Relaxed structures: TaSbO5

In TaSbO5, a fraction x of the Ta atoms was replaced by V. Every composition used one cell of 14 atoms with 2 of these sites, and the atoms and the lattice relaxed.

VSbO5 (Pm), relaxed in LDA (VASP):
{"group": "Pm", "cell": {"a": 3.774, "b": 3.664, "c": 6.547, "beta": 106.73}, "sites": [["O", "1a", 0.1924, 0, 0.8847], ["O", "1a", 0.4943, 0, 0.4885], ["O", "1a", 0.8202, 0, 0.1407], ["O", "1b", 0.3485, 0.5, 0.1978], ["O", "1b", 0.625, 0.5, 0.7493], ["Sb", "1a", 0.6578, 0, 0.8155], ["V", "1a", 0.3617, 0, 0.2235]]}
